Relaxed structures: MgZnO2

A uniaxial stress strained MgZnO2 along [001]. Positive strain is tensile. Indices refer to the conventional cell of the ordered crystal (C2/m). On the cubic axes of the simpler crystal in which Mg and Zn aren't told apart, [001] is of the type <211>. The atoms and the rest of the lattice relaxed, so that the only stress is the imposed one.

MgZnO2 (C2/m), -1% uniaxial strain along [001], relaxed in PBEsol (VASP):
{"group": "C2/m", "cell": {"a": 9.98, "b": 3.013, "c": 5.135, "beta": 100.01}, "sites": [["Mg", "4i", 0.1227, 0, 0.3729], ["O", "2a", 0, 0, 0], ["O", "2d", 0, 0.5, 0.5], ["O", "4i", 0.2476, 0.5, 0.2566], ["Zn", "4i", 0.1273, 0.5, 0.8755]]}

MgZnO2 (C2/m), +1% uniaxial strain along [001], relaxed in PBEsol (VASP):
{"group": "C2/m", "cell": {"a": 9.934, "b": 2.994, "c": 5.239, "beta": 99.95}, "sites": [["Mg", "4i", 0.1224, 0, 0.3726], ["O", "2a", 0, 0, 0], ["O", "2d", 0, 0.5, 0.5], ["O", "4i", 0.2479, 0.5, 0.2569], ["Zn", "4i", 0.1276, 0.5, 0.8752]]}

MgZnO2 (C2/m), +2% uniaxial strain along [001], relaxed in PBEsol (VASP):
{"group": "C2/m", "cell": {"a": 9.91, "b": 2.986, "c": 5.291, "beta": 99.86}, "sites": [["Mg", "4i", 0.1223, 0, 0.3725], ["O", "2a", 0, 0, 0], ["O", "2d", 0, 0.5, 0.5], ["O", "4i", 0.2481, 0.5, 0.257], ["Zn", "4i", 0.1278, 0.5, 0.8749]]}

MgZnO2 (C2/m), +2% uniaxial strain along [001], other dimensions held, relaxed in PBEsol (VASP):
{"group": "C2/m", "cell": {"a": 9.963, "b": 3.003, "c": 5.29, "beta": 100.2}, "sites": [["Mg", "4i", 0.1223, 0, 0.3724], ["O", "2a", 0, 0, 0], ["O", "2d", 0, 0.5, 0.5], ["O", "4i", 0.248, 0.5, 0.2567], ["Zn", "4i", 0.1278, 0.5, 0.8752]]}
